Relaxed structures: SrRh2Sn2

In SrRh2Sn2, one Sn atom in 12 (5-fold site) was replaced by In, Sb or Bi. All runs used one cell of 30 atoms, in which the atoms and the lattice relaxed.

SrRh2Sn2 (Cmme), relaxed in r2SCAN:
{"group": "Cmme", "cell": {"a": 6.428, "b": 6.437, "c": 10.714}, "sites": [["Rh", "4a", 0.25, 0, 0], ["Rh", "4g", 0, 0.25, 0.6297], ["Sn", "4b", 0.25, 0, 0.5], ["Sn", "4g", 0, 0.25, 0.8753], ["Sr", "4g", 0, 0.25, 0.2449]]}

SrRh2Sn2 (Cmme), relaxed in PBEsol:
{"group": "Cmme", "cell": {"a": 6.368, "b": 6.379, "c": 10.688}, "sites": [["Rh", "4a", 0.25, 0, 0], ["Rh", "4g", 0, 0.25, 0.6301], ["Sn", "4b", 0.25, 0, 0.5], ["Sn", "4g", 0, 0.25, 0.8743], ["Sr", "4g", 0, 0.25, 0.2446]]}

SrRh2Sn2 (Cmme), relaxed in HSEsol:
{"group": "Cmme", "cell": {"a": 6.363, "b": 6.377, "c": 10.528}, "sites": [["Rh", "4a", 0.25, 0, 0], ["Rh", "4g", 0, 0.25, 0.6295], ["Sn", "4b", 0.25, 0, 0.5], ["Sn", "4g", 0, 0.25, 0.8756], ["Sr", "4g", 0, 0.25, 0.2452]]}

In substituting for Sn (5-fold site) in SrRh2Sn2 (Cmme), 1 in 12, relaxed in r2SCAN:
{"group": "Cmm2", "cell": {"a": 6.456, "b": 19.332, "c": 10.68}, "sites": [["In", "2a", 0, 0, 0.8766], ["Rh", "2a", 0, 0, 0.6255], ["Rh", "2b", 0, 0.5, 0.3699], ["Rh", "4c", 0.25, 0.25, 0.0004], ["Rh", "4e", 0, 0.1666, 0.3711], ["Rh", "4e", 0, 0.3333, 0.6291], ["Rh", "8f", 0.2463, 0.4149, 0.0016], ["Sn", "2b", 0, 0.5, 0.123], ["Sn", "4c", 0.25, 0.25, 0.5002], ["Sn", "4e", 0, 0.1666, 0.1245], ["Sn", "4e", 0, 0.3326, 0.8752], ["Sn", "8f", 0.2491, 0.4166, 0.4995], ["Sr", "2a", 0, 0, 0.2422], ["Sr", "2b", 0, 0.5, 0.7581], ["Sr", "4e", 0, 0.166, 0.7564], ["Sr", "4e", 0, 0.3335, 0.2432]]}

In substituting for Sn (5-fold site) in SrRh2Sn2 (Cmme), 1 in 12, relaxed in PBEsol:
{"group": "Cmm2", "cell": {"a": 6.398, "b": 19.162, "c": 10.649}, "sites": [["In", "2a", 0, 0, 0.8753], ["Rh", "2a", 0, 0, 0.626], ["Rh", "2b", 0, 0.5, 0.3695], ["Rh", "4c", 0.25, 0.25, 0.0005], ["Rh", "4e", 0, 0.1668, 0.3707], ["Rh", "4e", 0, 0.3334, 0.6295], ["Rh", "8f", 0.2467, 0.4151, 0.0015], ["Sn", "2b", 0, 0.5, 0.1241], ["Sn", "4c", 0.25, 0.25, 0.5004], ["Sn", "4e", 0, 0.1667, 0.1256], ["Sn", "4e", 0, 0.3326, 0.8743], ["Sn", "8f", 0.2492, 0.4166, 0.4993], ["Sr", "2a", 0, 0, 0.2419], ["Sr", "2b", 0, 0.5, 0.7584], ["Sr", "4e", 0, 0.166, 0.7568], ["Sr", "4e", 0, 0.3335, 0.2429]]}

In substituting for Sn (5-fold site) in SrRh2Sn2 (Cmme), 1 in 12, relaxed in HSE06:
{"group": "Cmm2", "cell": {"a": 6.471, "b": 19.351, "c": 10.559}, "sites": [["In", "2a", 0, 0, 0.877], ["Rh", "2a", 0, 0, 0.624], ["Rh", "2b", 0, 0.5, 0.3702], ["Rh", "4c", 0.25, 0.25, 0.0004], ["Rh", "4e", 0, 0.1666, 0.3715], ["Rh", "4e", 0, 0.3332, 0.629], ["Rh", "8f", 0.246, 0.4148, 0.002], ["Sn", "2b", 0, 0.5, 0.1222], ["Sn", "4c", 0.25, 0.25, 0.5], ["Sn", "4e", 0, 0.1666, 0.1238], ["Sn", "4e", 0, 0.3327, 0.8761], ["Sn", "8f", 0.2487, 0.4165, 0.4994], ["Sr", "2a", 0, 0, 0.2424], ["Sr", "2b", 0, 0.5, 0.7577], ["Sr", "4e", 0, 0.166, 0.7562], ["Sr", "4e", 0, 0.3334, 0.2434]]}

In substituting for Sn (5-fold site) in SrRh2Sn2 (Cmme), 1 in 12, relaxed in HSEsol:
{"group": "Cmm2", "cell": {"a": 6.405, "b": 19.153, "c": 10.472}, "sites": [["In", "2a", 0, 0, 0.8765], ["Rh", "2a", 0, 0, 0.6245], ["Rh", "2b", 0, 0.5, 0.37], ["Rh", "4c", 0.25, 0.25, 0.0005], ["Rh", "4e", 0, 0.1666, 0.3714], ["Rh", "4e", 0, 0.3333, 0.629], ["Rh", "8f", 0.2464, 0.4149, 0.0018], ["Sn", "2b", 0, 0.5, 0.1226], ["Sn", "4c", 0.25, 0.25, 0.5001], ["Sn", "4e", 0, 0.1666, 0.1243], ["Sn", "4e", 0, 0.3327, 0.8756], ["Sn", "8f", 0.2488, 0.4166, 0.4994], ["Sr", "2a", 0, 0, 0.242], ["Sr", "2b", 0, 0.5, 0.758], ["Sr", "4e", 0, 0.1659, 0.7564], ["Sr", "4e", 0, 0.3335, 0.2433]]}

Sb substituting for Sn (5-fold site) in SrRh2Sn2 (Cmme), 1 in 12, relaxed in r2SCAN:
{"group": "Cmm2", "cell": {"a": 6.41, "b": 19.197, "c": 10.792}, "sites": [["Rh", "2a", 0, 0, 0.6313], ["Rh", "2b", 0, 0.5, 0.3703], ["Rh", "4c", 0.25, 0.25, 0.9992], ["Rh", "4e", 0, 0.1668, 0.3697], ["Rh", "4e", 0, 0.3331, 0.6304], ["Rh", "8f", 0.246, 0.0821, 0.9993], ["Sb", "2a", 0, 0, 0.8726], ["Sn", "2b", 0, 0.5, 0.1255], ["Sn", "4c", 0.25, 0.25, 0.4999], ["Sn", "4e", 0, 0.1669, 0.1251], ["Sn", "4e", 0, 0.3343, 0.8757], ["Sn", "8f", 0.2497, 0.0834, 0.5003], ["Sr", "2a", 0, 0, 0.2469], ["Sr", "2b", 0, 0.5, 0.7541], ["Sr", "4e", 0, 0.1671, 0.7549], ["Sr", "4e", 0, 0.3335, 0.2456]]}

Sb substituting for Sn (5-fold site) in SrRh2Sn2 (Cmme), 1 in 12, relaxed in PBEsol:
{"group": "Cmm2", "cell": {"a": 6.351, "b": 19.015, "c": 10.765}, "sites": [["Rh", "2a", 0, 0, 0.6322], ["Rh", "2b", 0, 0.5, 0.3698], ["Rh", "4c", 0.25, 0.25, 0.9991], ["Rh", "4e", 0, "1/6", 0.3692], ["Rh", "4e", 0, 0.333, 0.6308], ["Rh", "8f", 0.2461, 0.0821, 0.9992], ["Sb", "2a", 0, 0, 0.8719], ["Sn", "2b", 0, 0.5, 0.1266], ["Sn", "4c", 0.25, 0.25, 0.4997], ["Sn", "4e", 0, 0.1669, 0.1261], ["Sn", "4e", 0, 0.3343, 0.8745], ["Sn", "8f", 0.2497, 0.0834, 0.5005], ["Sr", "2a", 0, 0, 0.2467], ["Sr", "2b", 0, 0.5, 0.7544], ["Sr", "4e", 0, 0.1671, 0.7551], ["Sr", "4e", 0, 0.3335, 0.2454]]}

Sb substituting for Sn (5-fold site) in SrRh2Sn2 (Cmme), 1 in 12, relaxed in HSE06:
{"group": "Cmm2", "cell": {"a": 6.407, "b": 19.175, "c": 10.708}, "sites": [["Rh", "2a", 0, 0, 0.6317], ["Rh", "2b", 0, 0.5, 0.3707], ["Rh", "4c", 0.25, 0.25, 0.9986], ["Rh", "4e", 0, 0.1669, 0.3693], ["Rh", "4e", 0, 0.333, 0.6305], ["Rh", "8f", 0.2453, 0.0818, 0.9994], ["Sb", "2a", 0, 0, 0.8731], ["Sn", "2b", 0, 0.5, 0.1252], ["Sn", "4c", 0.25, 0.25, 0.4998], ["Sn", "4e", 0, 0.167, 0.1242], ["Sn", "4e", 0, 0.3346, 0.8765], ["Sn", "8f", 0.2495, 0.0835, 0.5003], ["Sr", "2a", 0, 0, 0.2479], ["Sr", "2b", 0, 0.5, 0.7533], ["Sr", "4e", 0, 0.1671, 0.7543], ["Sr", "4e", 0, 0.3336, 0.2464]]}

Sb substituting for Sn (5-fold site) in SrRh2Sn2 (Cmme), 1 in 12, relaxed in HSEsol:
{"group": "Cmm2", "cell": {"a": 6.341, "b": 18.976, "c": 10.628}, "sites": [["Rh", "2a", 0, 0, 0.6318], ["Rh", "2b", 0, 0.5, 0.3707], ["Rh", "4c", 0.25, 0.25, 0.9986], ["Rh", "4e", 0, 0.1669, 0.3693], ["Rh", "4e", 0, 0.333, 0.6305], ["Rh", "8f", 0.2455, 0.0819, 0.9994], ["Sb", "2a", 0, 0, 0.8726], ["Sn", "2b", 0, 0.5, 0.1259], ["Sn", "4c", 0.25, 0.25, 0.4997], ["Sn", "4e", 0, 0.167, 0.1248], ["Sn", "4e", 0, 0.3346, 0.8758], ["Sn", "8f", 0.2495, 0.0835, 0.5004], ["Sr", "2a", 0, 0, 0.2478], ["Sr", "2b", 0, 0.5, 0.7534], ["Sr", "4e", 0, 0.1672, 0.7544], ["Sr", "4e", 0, 0.3336, 0.2463]]}

Bi substituting for Sn (5-fold site) in SrRh2Sn2 (Cmme), 1 in 12, relaxed in r2SCAN:
{"group": "Cmm2", "cell": {"a": 6.422, "b": 19.243, "c": 10.827}, "sites": [["Bi", "2a", 0, 0, 0.8711], ["Rh", "2a", 0, 0, 0.6225], ["Rh", "2b", 0, 0.5, 0.3715], ["Rh", "4c", 0.25, 0.25, 0.9995], ["Rh", "4e", 0, 0.1674, 0.3695], ["Rh", "4e", 0, 0.3325, 0.6305], ["Rh", "8f", 0.2482, 0.416, 0.0031], ["Sn", "2b", 0, 0.5, 0.1277], ["Sn", "4c", 0.25, 0.25, 0.4995], ["Sn", "4e", 0, 0.1672, 0.1255], ["Sn", "4e", 0, 0.3339, 0.8753], ["Sn", "8f", 0.249, 0.4156, 0.499], ["Sr", "2a", 0, 0, 0.248], ["Sr", "2b", 0, 0.5, 0.7523], ["Sr", "4e", 0, 0.168, 0.7545], ["Sr", "4e", 0, 0.3333, 0.2452]]}

Bi substituting for Sn (5-fold site) in SrRh2Sn2 (Cmme), 1 in 12, relaxed in PBEsol:
{"group": "Cmm2", "cell": {"a": 6.363, "b": 19.056, "c": 10.801}, "sites": [["Bi", "2a", 0, 0, 0.871], ["Rh", "2a", 0, 0, 0.6243], ["Rh", "2b", 0, 0.5, 0.3708], ["Rh", "4c", 0.25, 0.25, 0.9993], ["Rh", "4e", 0, 0.1672, 0.369], ["Rh", "4e", 0, 0.3327, 0.6308], ["Rh", "8f", 0.248, 0.4159, 0.0029], ["Sn", "2b", 0, 0.5, 0.1285], ["Sn", "4c", 0.25, 0.25, 0.4994], ["Sn", "4e", 0, 0.1674, 0.1266], ["Sn", "4e", 0, 0.3338, 0.8739], ["Sn", "8f", 0.2492, 0.4158, 0.4991], ["Sr", "2a", 0, 0, 0.2473], ["Sr", "2b", 0, 0.5, 0.7526], ["Sr", "4e", 0, 0.168, 0.7546], ["Sr", "4e", 0, 0.3333, 0.2452]]}

Bi substituting for Sn (5-fold site) in SrRh2Sn2 (Cmme), 1 in 12, relaxed in HSE06:
{"group": "Cmm2", "cell": {"a": 6.422, "b": 19.224, "c": 10.736}, "sites": [["Bi", "2a", 0, 0, 0.8705], ["Rh", "2a", 0, 0, 0.6216], ["Rh", "2b", 0, 0.5, 0.3725], ["Rh", "4c", 0.25, 0.25, 0.9988], ["Rh", "4e", 0, 0.1675, 0.369], ["Rh", "4e", 0, 0.3321, 0.6311], ["Rh", "8f", 0.2496, 0.4167, 0.0032], ["Sn", "2b", 0, 0.5, 0.1276], ["Sn", "4c", 0.25, 0.25, 0.4991], ["Sn", "4e", 0, 0.1672, 0.1244], ["Sn", "4e", 0, 0.3346, 0.8767], ["Sn", "8f", 0.2487, 0.4152, 0.4992], ["Sr", "2a", 0, 0, 0.2494], ["Sr", "2b", 0, 0.5, 0.7514], ["Sr", "4e", 0, 0.1681, 0.7542], ["Sr", "4e", 0, 0.3332, 0.2455]]}

Bi substituting for Sn (5-fold site) in SrRh2Sn2 (Cmme), 1 in 12, relaxed in HSEsol:
{"group": "Cmm2", "cell": {"a": 6.354, "b": 19.022, "c": 10.655}, "sites": [["Bi", "2a", 0, 0, 0.87], ["Rh", "2a", 0, 0, 0.6222], ["Rh", "2b", 0, 0.5, 0.3724], ["Rh", "4c", 0.25, 0.25, 0.9987], ["Rh", "4e", 0, 0.1674, 0.369], ["Rh", "4e", 0, 0.3321, 0.6311], ["Rh", "8f", 0.2496, 0.4167, 0.0032], ["Sn", "2b", 0, 0.5, 0.1283], ["Sn", "4c", 0.25, 0.25, 0.499], ["Sn", "4e", 0, 0.1672, 0.125], ["Sn", "4e", 0, 0.3346, 0.876], ["Sn", "8f", 0.2488, 0.4153, 0.4992], ["Sr", "2a", 0, 0, 0.2492], ["Sr", "2b", 0, 0.5, 0.7514], ["Sr", "4e", 0, 0.1681, 0.7542], ["Sr", "4e", 0, 0.3332, 0.2454]]}
